Orthorhombic AgAsSnS4 from first principles

This crystal was derived from AgBiSnS4 (Imma) by replacing Bi by As.

How was it computed?
Structure relaxed by r2SCAN in a DFT program. Also run on that structure: the hybrid HSE06 and the hybrid HISS+SOC. Relaxed separately: PBEsol.

Computing times, on virtual CPUs of a shared AMD EPYC server
Method | k-points | One run
r2SCAN | 5×5×5 | 85 s on 1 CPU
PBEsol | 5×5×5 | 49 s on 1 CPU
HSE06 | 3×3×3 | 58 s on 2 CPUs
HISS+SOC | 3×3×3 | 2.8 min on 6 CPUs
One run is the wall time to compute the 14-atom cell from scratch, at fixed geometry with those k-points, plus any analysis of its bands, orbitals and charges, which differs between methods.

The formation energy's elemental references include the S8 molecule. HISS is a doubly range-separated hybrid on PBE, with exact exchange only at middle range.

Where are the atoms?
The crystal is orthorhombic, Imma (No. 74), with a = 7.585 Å, b = 7.678 Å, c = 10.656 Å. Its sites are S 8i (0.231, 1/4, 0.5050), 8h (0, 0.020, 0.7384); Ag 4e (0, 1/4, 0.1339); Sn 4b (0, 0, 1/2); As 4d (1/4, 1/4, 3/4). Ag has 4 S at 2.48 to 2.52 Å; Sn has 6 S at 2.55 to 2.60 Å; As has 6 S at 2.60 to 2.61 Å.

What is known of its stability?
At 0 K, PBEsol finds it unstable, with imaginary vibration at the zone centre (down to 34i cm⁻¹).

What does the calculation predict?
Property | Method and value
Band gap (eV) | r2SCAN gives 0.58, HSE06 gives 0.96, PBEsol gives 0.29, HISS+SOC gives 1.21
Formation energy (eV/atom) | r2SCAN gives −0.283, PBEsol gives −0.267
Volume per atom (Å³) | r2SCAN gives 22.16, PBEsol gives 21.55
Bulk modulus (GPa) | PBEsol gives 72
Harmonic-mean electron mass (m_e) | r2SCAN gives 0.350
Shear modulus (GPa) | PBEsol gives 21
Debye temperature from elasticity (K) | PBEsol gives 254
Highest TO phonon at Γ (cm⁻¹) | PBEsol gives 337

In r2SCAN the gap is indirect; the valence edge is mainly S p; the conduction edge is mainly S p and Sn s.